Co2Hf3Sn4 (Cm)

The starting structure is that of Hf3Cu2Ga4 (Cm), with Cu replaced by Co, and Ga replaced by Sn.

VASP relaxed the atoms and the lattice in PBE, with PBE PAW potentials (Co, Sn_d, Hf_pv), a 520 eV cutoff, Gaussian smearing of 0.1 eV and 7×7×2 k-points along the computed cell's own vectors. The spins are collinear and spin–orbit coupling is left out, so no moment has an orbital part. An atom's moment is the part within a sphere round it, so the atoms' moments needn't add up to the cell's.

Computing times, on virtual CPUs of a shared Intel Xeon server
Method | k-points | Work | Runs | Total CPU time
PBE (VASP) | 7×7×2 | 1 cell of 18 atoms, relaxed | 6 | 12 h
A total includes any relaxation, mostly from another method's geometry, and further runs for band edges, spin states, other properties or references, whose cells and meshes can differ.

The PBE formation energy is against the pure elements, each relaxed by the same method, and has no fitted corrections. In a test on known compounds, such values lay typically 0.05 eV per atom from measured enthalpies, and over 0.18 in one case of ten. It doesn't show whether the crystal is stable against other compounds.

The crystal is monoclinic, Cm (No. 8), with a = 11.660 Å, b = 4.059 Å, c = 15.452 Å, β = 96.8°. These and the sites are of the conventional cell, and the computed one has 18 atoms.

Element | Site | Position | Spin moment in PBE (μB)
Co | 2a | 0.2528, 0, 0.8695 | 0.00
Co | 2a | 0.6318, 0, 0.5621 | 0.00
Co | 2a | 0.9424, 0, 0.2160 | 0.00
Co | 2a | 0.0592, 0, 0.7907 | 0.00
Sn | 2a | 0.4339, 0, 0.4773 | 0.00
Sn | 2a | 0.7452, 0, 0.1342 | 0.00
Sn | 2a | 0.8924, 0, 0.8995 | 0.00
Sn | 2a | 0.2592, 0, 0.5918 | 0.00
Sn | 2a | 0.5689, 0, 0.2434 | 0.00
Sn | 2a | 0.4184, 0, 0.7543 | 0.00
Sn | 2a | 0.7323, 0, 0.4104 | 0.00
Sn | 2a | 0.0434, 0, 0.0674 | 0.00
Hf | 2a | 0.6287, 0, 0.9300 | 0.00
Hf | 2a | 0.0076, 0, 0.6201 | 0.00
Hf | 2a | 0.3236, 0, 0.2796 | 0.00
Hf | 2a | 0.6848, 0, 0.7379 | 0.00
Hf | 2a | 0.0348, 0, 0.3803 | 0.00
Hf | 2a | 0.3408, 0, 0.0353 | 0.00

Property | Method and value
Net spin moment of the 18-atom cell | PBE gives 0.00 μB
Formation energy | PBE gives −0.201 eV/atom
Volume | PBE gives 20.17 Å³ per atom

In PBE the state given has no atom with a moment of 0.1 μB or more, and no gap or one of under 0.1 eV. Its spins started with sizes of 2.5 μB on Co. The crystal was first relaxed from a start with parallel spins, and two other patterns of signs were then tried at that geometry. Both ended with much the same moments as the first. An order that wasn't tried may lie lower. The relaxation kept the symmetry of the atoms and their starting spins. Any distortions of under 0.02 Å were then averaged out.